HoFeAl (Amm2)

The starting structure is Materials Project mp-1224022.

VASP relaxed the atoms and the lattice in PBE, with PBE PAW potentials (Al, Fe_pv, Ho_3), a 520 eV cutoff, Gaussian smearing of 0.1 eV and 3×6×6 k-points along the computed cell's own vectors. The spins are collinear and spin–orbit coupling is left out, so no moment has an orbital part. An atom's moment is the part within a sphere round it, so the atoms' moments needn't add up to the cell's. In a test, such moments on V to Ni lay typically 0.2 to 0.4 μB from measured ordered moments. In a test, a search of spin orders like the one below ended with antiparallel spins for three in four known antiferromagnets, and with parallel ones for seven in eight ferromagnets.

Computing times, on virtual CPUs of a shared Intel Xeon server
Method | k-points | Work | Runs | Total CPU time
PBE (VASP) | 3×6×6 | 1 cell of 12 atoms, relaxed | 6 | 12 h
A total includes any relaxation, mostly from another method's geometry, and further runs for band edges, spin states, other properties or references, whose cells and meshes can differ.

The 4f electrons of Ho are frozen in the core, as in Ho³⁺, so no computed moment includes theirs. By Hund's rules the free ion has 10 μB, from spin and orbit together, and a crystal's field can lower that. The PBE formation energy is against the pure elements, each relaxed by the same method, and has no fitted corrections. In a test on known compounds, such values lay typically 0.05 eV per atom from measured enthalpies, and over 0.18 in one case of ten. It doesn't show whether the crystal is stable against other compounds.

The crystal is orthorhombic (Amm2). Its 12-atom cell in JSON:
{"lattice_angstrom": [[8.672, 0.0, 0.0], [0.0, 2.6872, 4.5895], [0.0, -2.6872, 4.5895]], "species": ["Al", "Al", "Al", "Al", "Fe", "Fe", "Fe", "Fe", "Ho", "Ho", "Ho", "Ho"], "fractional": [[0.2333, 0.9951, 0.9951], [0.7667, 0.9951, 0.9951], [0.5, 0.8346, 0.34], [0.5, 0.34, 0.8346], [0.5, 0.8341, 0.8341], [0.0, 0.1806, 0.6407], [0.0, 0.6407, 0.1806], [0.0, 0.1736, 0.1736], [0.3044, 0.3336, 0.3336], [0.1758, 0.6687, 0.6687], [0.8242, 0.6687, 0.6687], [0.6956, 0.3336, 0.3336]]}

Spin moments in μB, without the 4f electrons of Ho, in the same order of atoms:
PBE: −0.03 −0.03 −0.01 −0.01 2.05 1.85 1.85 1.97 −0.20 −0.34 −0.34 −0.20

Net spin moment of the 12-atom cell, without the 4f electrons of Ho: PBE gives 6.32 μB
Formation energy: PBE gives −0.308 eV/atom
Volume: PBE gives 17.83 Å³ per atom

In PBE the state given has parallel spins, and no gap or one of under 0.1 eV. Its spins started with sizes of 3 μB on Fe. The crystal was first relaxed from a start with parallel spins, and two other patterns of signs were then tried at that geometry. The first state is the one given. The nearest other had antiparallel spins that cancel, and lay 8 meV per atom of Fe above it. So small a difference leaves the true order open. The relaxation kept the symmetry of the atoms and their starting spins. Any distortions of under 0.02 Å were then averaged out.